Crystal record: Li2Ba7Sn2P12O40 (P-1)

This crystal was derived from Li2Ba7Pb2P12O40 (P-1) by replacing Pb by Sn.

The geometry is from r2SCAN (our DFT code, 500 eV cutoff) under symmetry constraints. Single-point runs followed with G0W0@r2SCAN (VASP).

Computing times, on virtual CPUs of a shared AMD EPYC server
Method | k-points | One run
r2SCAN (our DFT code) | 3×3×1 | 1.7 min on 4 CPUs
r2SCAN (VASP) | 3×3×1 | not given
MS-PBEl (VASP) | 3×3×1 | not given
r2SCAN+rVV10 (our DFT code) | 3×3×1 | 43 s on 4 CPUs
HSE06 (our DFT code) | 3×3×1 | 1.7 min on 6 CPUs
RS-DDH (our DFT code) | 2×2×1 | 98 s on 4 CPUs
G0W0@r2SCAN (VASP) | 1×1×1 | not given
evGW0@r2SCAN (VASP) | 1×1×1 | not given
One run is the wall time to compute the 63-atom cell from scratch, at fixed geometry with those k-points, plus any analysis of its bands, orbitals and charges, which differs between methods. One run of RS-DDH (our DFT code) leaves out the run for its permittivity.

The G0W0@r2SCAN gap is rough, as its basis and k-mesh aren't fully converged. The formation energy's elemental references include orthorhombic P.

The crystal is triclinic (P-1). Its primitive cell in extended XYZ format, in Å:
63
Lattice="7.5895 -0.0742 0.0567 1.4866 7.697 -0.0257 1.5536 2.3582 15.7064" pbc="T T T"
Li 1.283 4.523 4.885
Li 9.347 5.458 10.852
O 9.035 5.178 14.173
O 1.595 4.803 1.564
O 8.648 6.032 9.031
O 1.982 3.949 6.706
O 7.882 8.239 7.989
O 2.748 1.742 7.748
O 9.271 7.645 14.627
O 1.358 2.336 1.111
O 6.708 6.369 3.566
O 3.922 3.612 12.172
O 4.133 0.837 2.835
O 6.497 9.144 12.902
O 9.411 7.264 6.193
O 1.219 2.717 9.545
O 6.993 1.915 6.032
O 3.637 8.066 9.705
O 7.353 7.746 10.373
O 3.276 2.235 5.364
O 4.877 6.44 5.311
O 5.753 3.541 10.427
O 6.968 7.69 5.698
O 3.662 2.291 10.039
O 3.736 6.227 14.296
O 6.893 3.754 1.441
O 2.342 6.814 12.303
O 8.288 3.167 3.434
O 7.392 3.336 14.044
O 3.238 6.645 1.694
O 6.636 5.694 13.517
O 3.994 4.287 2.22
O 6.205 6.399 8.552
O 4.425 3.582 7.186
O 7.048 5.108 5.615
O 3.582 4.872 10.122
O 8.162 4.423 11.91
O 2.467 5.558 3.827
O 6.701 6.876 1.162
O 3.929 3.105 14.575
O 6.624 0.592 2.698
O 4.005 9.389 13.039
P 2.321 6.55 13.795
P 8.309 3.431 1.942
P 7.492 7.021 9.061
P 3.138 2.96 6.676
P 8.282 8.2 6.457
P 2.348 1.781 9.281
P 6.347 6.336 5.117
P 4.283 3.645 10.621
P 6.765 7.606 2.51
P 3.865 2.375 13.227
P 7.711 4.638 13.332
P 2.919 5.343 2.406
Ba 0 0 0
Ba 5.487 2.991 3.956
Ba 5.143 6.99 11.781
Ba 3.564 6.15 7.713
Ba 7.065 3.831 8.025
Ba 1.657 0.617 3.89
Ba 8.973 9.364 11.847
Sn 5.815 5.157 0.171
Sn 4.815 4.824 15.566

At 0 K, PBEsol in our DFT code finds no imaginary vibration at the zone centre.

Property | Method and value
Band gap (eV) | r2SCAN gives 4.72, G0W0@r2SCAN gives 6.64
Formation energy (eV/atom) | r2SCAN gives −2.725
Volume per atom (Å³) | r2SCAN gives 14.59

In r2SCAN the gap is indirect; the valence edge is mainly Sn s and O p. The self-consistent evGW0@r2SCAN in the program VASP gives a band gap of 6.88 eV.